TiNiTe4 (P2/m)

The starting structure is that of NiTe2 (P-3m1), with half of the Ni replaced by Ti in one ordered arrangement.

Method
PBEsol: plane-wave DFT (our DFT code), gave the structure
MACE-MPA-0: machine-learned potential, relaxed for itself
SCAN: meta-GGA DFT (VASP), at the PBEsol geometry

Computing times, on virtual CPUs of a shared Intel Xeon (Granite Rapids) server
Method | k-points | One run
PBEsol (our DFT code) | 6×9×5 | 89 s on 1 CPU
SCAN (VASP) | 6×9×5 | not given
HSE06 (our DFT code) | 3×5×3 | 2.4 min on 2 CPUs
MACE-MPA-0 | n/a | under 1 s on 1 CPU
One run is the wall time to compute the 6-atom cell from scratch, at fixed geometry with those k-points, plus any analysis of its bands, orbitals and charges, which differs between methods.

A machine-learned potential finds that this structure, once disturbed, distorts and gains at least 33 meV per atom. The density of states is a broadened average over interpolated bands, and can be 20% or more from the value at the Fermi level itself. The properties listed below are for a state with no moment on Ni.

Structure
The crystal is monoclinic (P2/m). Its primitive cell in POSCAR format:
TiNiTe4
1.0
5.8276 0 0.0534
0 3.7632 0
0.0488 0 6.6094
Ti Ni Te
1 1 4
Direct
0 0.5 0.5
0 0 0
0.2388 0.5 0.1456
0.7179 0 0.3331
0.2821 0 0.6669
0.7612 0.5 0.8544

Stability
At 0 K, MACE-MPA-0 finds it unstable, with imaginary vibration at the zone centre (down to 91i cm⁻¹).

Properties
Property | PBEsol | MACE-MPA-0 | SCAN
Formation energy (eV/atom) | −0.381 | −0.397 | n/a
Volume per atom (Å³) | 24.16 | 26.00 | n/a
Bulk modulus (GPa) | n/a | 35 | n/a
Density of states at E_F (states/eV per atom) | 0.69 | n/a | 0.61

It has no band gap in PBEsol, and the states at the Fermi level are mainly Te p and Ti d.